Cubic Hf3InB from first principles

Hf3InB was modelled from Zr3InB (Pm-3m) by replacing Zr by Hf.

How was it computed?
r2SCAN: meta-GGA DFT (our DFT code), gave the structure
HSE06: hybrid DFT (our DFT code), relaxed for itself

Computing times, on virtual CPUs of a shared AMD EPYC server
Method | k-points | One run
r2SCAN (our DFT code) | 8×8×8 | 29 s on 1 CPU
r2SCAN+SOC (VASP) | 8×8×8 | not given
HSE06 (our DFT code) | 7×7×7 | 56 s on 4 CPUs
One run is the wall time to compute the 5-atom cell from scratch, at fixed geometry with those k-points, plus any analysis of its bands, orbitals and charges, which differs between methods.

The plasma energy is the unscreened one, from the bands' slopes on the Fermi surface, which was sampled on a fine grid of its own, and not on the k-mesh. It is not the plasmon's energy, which is shifted by transitions between bands. Among metals that have been measured, Drude fits to optical data mostly come within 10% of such values for simple and noble metals. They are up to about 40% lower for transition metals and their compounds, and lower still for strongly correlated ones. Spin-orbit coupling can matter with Hf: in tests on metals with 5d elements, it lowered the plasma energy by 5% typically and 17% at most. The resistivity is only the part that phonons cause in a perfect, ordered crystal, by the Boltzmann equation with harmonic phonons and no thermal expansion. ABINIT's is scaled to our DFT code's PBEsol plasma energy. In tests, half of 74 compounds measured 1.1 to 2 times r2SCAN's value, or 1.2 to 2.1 times PBEsol's, in part from their defects. A quarter measured more, carbides often several times as much, and a few about a third less than was computed. Spin-orbit coupling is left out, and can matter with Hf: in tests with Ta, W, Re, Ir and Pt, leaving it out put the resistivity 4 to 36% low. HSE06 tends to make a metal's bands too wide and its moments too large, so a GGA is often nearer to measurement.

What does the calculation predict?
Property | Method and value
Formation energy (eV/atom) | r2SCAN gives −0.448, HSE06 gives −0.451
Volume per atom (Å³) | r2SCAN gives 19.27, HSE06 gives 19.38
Resistivity from phonons at 300 K (mean over directions), in μΩ cm | r2SCAN gives 42.8
Drude plasma energy (mean over directions), in eV | r2SCAN gives 3.68

It has no band gap in r2SCAN, and the states at the Fermi level are mainly Hf d. It has none in HSE06 either. In ABINIT, PBEsol gives a resistivity from phonons at 300 K (mean over directions) of 41.6 μΩ cm (while in our DFT code it gives 49.3 μΩ cm).

What is known of its stability?
At 0 K, r2SCAN finds no imaginary vibration in a supercell of 135 atoms, though the machine-learned potential PET-MAD-S 1.6 finds it unstable, with imaginary vibration in a supercell of 40 atoms (down to 33i cm⁻¹).

Where are the atoms?
The crystal is cubic (Pm-3m). Its primitive cell in POSCAR format:
Hf3InB
1.0
4.5842 0 0
0 4.5842 0
0 0 4.5842
B Hf In
1 3 1
Direct
0.5 0.5 0.5
0 0.5 0.5
0.5 0 0.5
0.5 0.5 0
0 0 0